Relaxed structures: Mg4AlTaO8

In Mg4AlTaO8, one Ta atom in 4 was replaced by Mo, Hf or W. All runs used one cell of 56 atoms, in which the atoms and the lattice relaxed.

Mg4AlTaO8 (F-43m), relaxed in r2SCAN:
{"group": "F-43m", "cell": {"a": 8.362}, "sites": [["Al", "4b", 0, 0, 0.5], ["Mg", "16e", 0.1295, 0.1295, 0.8705], ["O", "16e", 0.1214, 0.1214, 0.1214], ["O", "16e", 0.1247, 0.1247, 0.6247], ["Ta", "4c", 0.25, 0.25, 0.25]]}

Mg4AlTaO8 (F-43m), relaxed in PBEsol:
{"group": "F-43m", "cell": {"a": 8.373}, "sites": [["Al", "4b", 0, 0, 0.5], ["Mg", "16e", 0.1296, 0.1296, 0.8704], ["O", "16e", 0.1215, 0.1215, 0.1215], ["O", "16e", 0.1249, 0.1249, 0.6249], ["Ta", "4c", 0.25, 0.25, 0.25]]}

Mg4AlTaO8 (F-43m), relaxed in r2SCAN+rVV10:
{"group": "F-43m", "cell": {"a": 8.342}, "sites": [["Al", "4b", 0, 0, 0.5], ["Mg", "16e", 0.1294, 0.1294, 0.8706], ["O", "16e", 0.1212, 0.1212, 0.1212], ["O", "16e", 0.1247, 0.1247, 0.6247], ["Ta", "4c", 0.25, 0.25, 0.25]]}

Mo substituting for Ta in Mg4AlTaO8 (F-43m), 1 in 4, spin-polarized, relaxed in r2SCAN:
{"group": "P-43m", "cell": {"a": 8.357}, "sites": [["Al", "4e", 0.2497, 0.2497, 0.2497], ["Mg", "4e", 0.3795, 0.3795, 0.6205], ["Mg", "12i", 0.1202, 0.1202, 0.6205], ["Mo", "1a", 0, 0, 0], ["O", "4e", 0.1276, 0.1276, 0.8724], ["O", "4e", 0.3746, 0.3746, 0.3746], ["O", "12i", 0.1253, 0.1253, 0.3749], ["O", "12i", 0.1285, 0.3711, 0.6289], ["Ta", "3c", 0, 0.5, 0.5]]}

Mo substituting for Ta in Mg4AlTaO8 (F-43m), 1 in 4, spin-polarized, relaxed in PBEsol:
{"group": "P-43m", "cell": {"a": 8.368}, "sites": [["Al", "4e", 0.2497, 0.2497, 0.2497], ["Mg", "4e", 0.3795, 0.3795, 0.6205], ["Mg", "12i", 0.1201, 0.1201, 0.6204], ["Mo", "1a", 0, 0, 0], ["O", "4e", 0.1273, 0.1273, 0.8727], ["O", "4e", 0.3748, 0.3748, 0.3748], ["O", "12i", 0.1252, 0.1252, 0.3751], ["O", "12i", 0.1284, 0.3712, 0.6288], ["Ta", "3c", 0, 0.5, 0.5]]}

Mo substituting for Ta in Mg4AlTaO8 (F-43m), 1 in 4, spin-polarized, relaxed in r2SCAN+rVV10:
{"group": "P-43m", "cell": {"a": 8.338}, "sites": [["Al", "4e", 0.2497, 0.2497, 0.2497], ["Mg", "4e", 0.3794, 0.3794, 0.6206], ["Mg", "12i", 0.1202, 0.1202, 0.6205], ["Mo", "1a", 0, 0, 0], ["O", "4e", 0.1278, 0.1278, 0.8722], ["O", "4e", 0.3746, 0.3746, 0.3746], ["O", "12i", 0.1253, 0.1253, 0.375], ["O", "12i", 0.1287, 0.3709, 0.6291], ["Ta", "3c", 0, 0.5, 0.5]]}

Hf substituting for Ta in Mg4AlTaO8 (F-43m), 1 in 4, spin-polarized, relaxed in r2SCAN:
{"group": "P-43m", "cell": {"a": 8.382}, "sites": [["Al", "4e", 0.2504, 0.2504, 0.2504], ["Hf", "1a", 0, 0, 0], ["Mg", "4e", 0.379, 0.379, 0.621], ["Mg", "12i", 0.1211, 0.1211, 0.6237], ["O", "4e", 0.135, 0.135, 0.865], ["O", "4e", 0.3749, 0.3749, 0.3749], ["O", "12i", 0.1262, 0.1262, 0.3757], ["O", "12i", 0.1293, 0.3726, 0.6274], ["Ta", "3c", 0, 0.5, 0.5]]}

Hf substituting for Ta in Mg4AlTaO8 (F-43m), 1 in 4, spin-polarized, relaxed in PBEsol:
{"group": "P-43m", "cell": {"a": 8.392}, "sites": [["Al", "4e", 0.2504, 0.2504, 0.2504], ["Hf", "1a", 0, 0, 0], ["Mg", "4e", 0.3791, 0.3791, 0.6209], ["Mg", "12i", 0.1209, 0.1209, 0.6236], ["O", "4e", 0.1347, 0.1347, 0.8653], ["O", "4e", 0.3751, 0.3751, 0.3751], ["O", "12i", 0.1261, 0.1261, 0.376], ["O", "12i", 0.1293, 0.3726, 0.6274], ["Ta", "3c", 0, 0.5, 0.5]]}

Hf substituting for Ta in Mg4AlTaO8 (F-43m), 1 in 4, spin-polarized, relaxed in r2SCAN+rVV10:
{"group": "P-43m", "cell": {"a": 8.363}, "sites": [["Al", "4e", 0.2504, 0.2504, 0.2504], ["Hf", "1a", 0, 0, 0], ["Mg", "4e", 0.379, 0.379, 0.621], ["Mg", "12i", 0.1211, 0.1211, 0.6236], ["O", "4e", 0.1351, 0.1351, 0.8649], ["O", "4e", 0.3749, 0.3749, 0.3749], ["O", "12i", 0.1261, 0.1261, 0.3758], ["O", "12i", 0.1295, 0.3724, 0.6276], ["Ta", "3c", 0, 0.5, 0.5]]}

W substituting for Ta in Mg4AlTaO8 (F-43m), 1 in 4, spin-polarized, relaxed in r2SCAN:
{"group": "P-43m", "cell": {"a": 8.359}, "sites": [["Al", "4e", 0.2499, 0.2499, 0.2499], ["Mg", "4e", 0.3795, 0.3795, 0.6205], ["Mg", "12i", 0.1203, 0.1203, 0.6204], ["O", "4e", 0.1283, 0.1283, 0.8717], ["O", "4e", 0.3746, 0.3746, 0.3746], ["O", "12i", 0.1253, 0.1253, 0.3748], ["O", "12i", 0.1285, 0.3712, 0.6288], ["Ta", "3c", 0, 0.5, 0.5], ["W", "1a", 0, 0, 0]]}

W substituting for Ta in Mg4AlTaO8 (F-43m), 1 in 4, spin-polarized, relaxed in PBEsol:
{"group": "P-43m", "cell": {"a": 8.37}, "sites": [["Al", "4e", 0.2499, 0.2499, 0.2499], ["Mg", "4e", 0.3795, 0.3795, 0.6205], ["Mg", "12i", 0.1202, 0.1202, 0.6204], ["O", "4e", 0.128, 0.128, 0.872], ["O", "4e", 0.3748, 0.3748, 0.3748], ["O", "12i", 0.1251, 0.1251, 0.375], ["O", "12i", 0.1285, 0.3713, 0.6287], ["Ta", "3c", 0, 0.5, 0.5], ["W", "1a", 0, 0, 0]]}

W substituting for Ta in Mg4AlTaO8 (F-43m), 1 in 4, spin-polarized, relaxed in r2SCAN+rVV10:
{"group": "P-43m", "cell": {"a": 8.34}, "sites": [["Al", "4e", 0.2499, 0.2499, 0.2499], ["Mg", "4e", 0.3794, 0.3794, 0.6206], ["Mg", "12i", 0.1204, 0.1204, 0.6205], ["O", "4e", 0.1285, 0.1285, 0.8715], ["O", "4e", 0.3747, 0.3747, 0.3747], ["O", "12i", 0.1252, 0.1252, 0.3748], ["O", "12i", 0.1288, 0.371, 0.629], ["Ta", "3c", 0, 0.5, 0.5], ["W", "1a", 0, 0, 0]]}
